Relaxed structures: VRh

Superlattices of VRh and MnRh were built with (001) interfaces. Each has n planes of V and then n of Mn, and n was varied. Each stands free: its atoms and lattice relaxed, so the two kinds of layer share one in-plane lattice. The two pure crystals are given unstrained, in the same structure.

VRh (P4/mmm), relaxed in SCAN+rVV10 (VASP):
{"group": "P4/mmm", "cell": {"a": 2.705, "c": 3.6}, "sites": [["Rh", "1d", 0.5, 0.5, 0.5], ["V", "1a", 0, 0, 0]]}

MnVRh2 (P4/mmm), 2 + 2 superlattice, spin-polarized, not the ground state, relaxed in PBEsol (our DFT code):
{"group": "P4/mmm", "cell": {"a": 2.655, "c": 14.476}, "sites": [["Mn", "2g", 0, 0, 0.1223], ["Rh", "1c", 0.5, 0.5, 0], ["Rh", "1d", 0.5, 0.5, 0.5], ["Rh", "2h", 0.5, 0.5, 0.2455], ["V", "2g", 0, 0, 0.3731]]}

MnVRh2 (P4/mmm), 3 + 3 superlattice, spin-polarized, not the ground state, relaxed in PBEsol (our DFT code):
{"group": "P4/mmm", "cell": {"a": 2.722, "c": 21.241}, "sites": [["Mn", "1a", 0, 0, 0], ["Mn", "2g", 0, 0, 0.1636], ["Rh", "2h", 0.5, 0.5, 0.0809], ["Rh", "2h", 0.5, 0.5, 0.248], ["Rh", "2h", 0.5, 0.5, 0.4156], ["V", "1b", 0, 0, 0.5], ["V", "2g", 0, 0, 0.3308]]}

MnVRh2 (P4/mmm), 4 + 4 superlattice, spin-polarized, relaxed in PBEsol (our DFT code):
{"group": "P4/mmm", "cell": {"a": 2.719, "c": 28.296}, "sites": [["Mn", "2g", 0, 0, 0.0614], ["Mn", "2g", 0, 0, 0.184], ["Rh", "1c", 0.5, 0.5, 0], ["Rh", "1d", 0.5, 0.5, 0.5], ["Rh", "2h", 0.5, 0.5, 0.1222], ["Rh", "2h", 0.5, 0.5, 0.2472], ["Rh", "2h", 0.5, 0.5, 0.373], ["V", "2g", 0, 0, 0.3095], ["V", "2g", 0, 0, 0.4365]]}

MnRh (Pm-3m), spin-polarized, relaxed in SCAN+rVV10 (VASP):
{"group": "Pm-3m", "cell": {"a": 3.005}, "sites": [["Mn", "1a", 0, 0, 0], ["Rh", "1b", 0.5, 0.5, 0.5]]}
